Computed properties of Ti4SSeTe6 (P3m1)

This crystal was built from Mo4SSeTe6 (P3m1; itself made from MoTe2 by substitution) by replacing Mo by Ti.

Method
The geometry is from rev-vdW-DF2 (VASP, 450 eV cutoff) under symmetry constraints.

Computing times, on virtual CPUs of a shared server
Method | k-points | One run
rev-vdW-DF2 (VASP) | 10×10×1 | 3.3 min on 12 CPUs
One run is the wall time to compute the 12-atom cell from scratch, at fixed geometry with those k-points, plus any analysis of its bands, orbitals and charges, which differs between methods.

The density of states is a broadened average over interpolated bands, and can be 20% or more from the value at the Fermi level itself. In a related crystal, the density of states within 0.4 eV of E_F still moved on a denser k-mesh.

Structure
The crystal is trigonal (P3m1). Its primitive cell in POSCAR format:
Ti4SSeTe6
1.0
1.8278 0 3.1659
-3.6557 0 0
0 -26.4232 0
S Se Ti Te
1 1 4 6
Direct
0 0 0.1833
0.6667 0.3333 0.8157
0.6667 0.3333 0.1365
0 0 0.3674
0.6667 0.3333 0.6284
0 0 0.871
0.6667 0.3333 0.2995
0 0 0.0641
0.6667 0.3333 0.4355
0 0 0.5603
0 0 0.6964
0.6667 0.3333 0.9418

Properties
Volume per atom (Å³): rev-vdW-DF2 gives 25.48
Density of states within 0.4 eV of E_F (states/eV per atom): rev-vdW-DF2 gives 0.64

It has no band gap in rev-vdW-DF2, and the states at the Fermi level are mainly Ti d and Te p.